Crystal record: Sr2Zn3GaSn4 (P-4m2)

Sr2Zn3GaSn4 was modelled from Sr2Ag3AlSn4 (P-4m2) by replacing Al by Ga, then replacing Ag by Zn.

VASP relaxed the cell in r2SCAN, with PBE PAW potentials (Zn, Ga_d, Sr_sv, Sn_d), a 500 eV cutoff, Gaussian smearing of 0.1 eV. A copy was also relaxed with PBEsol (VASP) and the machine-learned potential PET-MAD-S 1.6.

Computing times, on virtual CPUs of a shared Intel Xeon server
Method | k-points | One run
r2SCAN (VASP) | 7×7×3 | 4.3 min on 6 CPUs
PBEsol (VASP) | 7×7×3 | 4.1 min on 1 CPU
PET-MAD-S 1.6 | n/a | under 1 s on 1 CPU
One run is the wall time to compute the 10-atom cell from scratch, at fixed geometry with those k-points, plus any analysis of its bands, orbitals and charges, which differs between methods.

In a related crystal, the density of states at E_F still moved on a denser k-mesh. The density of states is a broadened average over interpolated bands, and can be 20% or more from the value at the Fermi level itself.

The crystal is tetragonal, P-4m2 (No. 115), with a = 4.732 Å, c = 11.103 Å. Its sites are Ga 1b (1/2, 1/2, 0); Sr 2g (1/2, 0, 0.2461); Zn 1a (0, 0, 0), 2g (0, 1/2, 0.3662); Sn 1c (1/2, 1/2, 1/2), 1d (0, 0, 1/2), 2g (0, 1/2, 0.1305).

At 0 K, PET-MAD-S 1.6 finds almost no stiffness against one strain.

Property | Method and value
Formation energy (eV/atom) | r2SCAN gives −0.383, PBEsol gives −0.374, PET-MAD-S 1.6 gives −0.391
Volume per atom (Å³) | r2SCAN gives 24.86, PBEsol gives 24.24, PET-MAD-S 1.6 gives 24.80
Density of states at E_F (states/eV per atom) | r2SCAN gives 0.22, PBEsol gives 0.26

It has no band gap in r2SCAN. r2SCAN-L in the program VASP has no result, as it failed a test of convergence.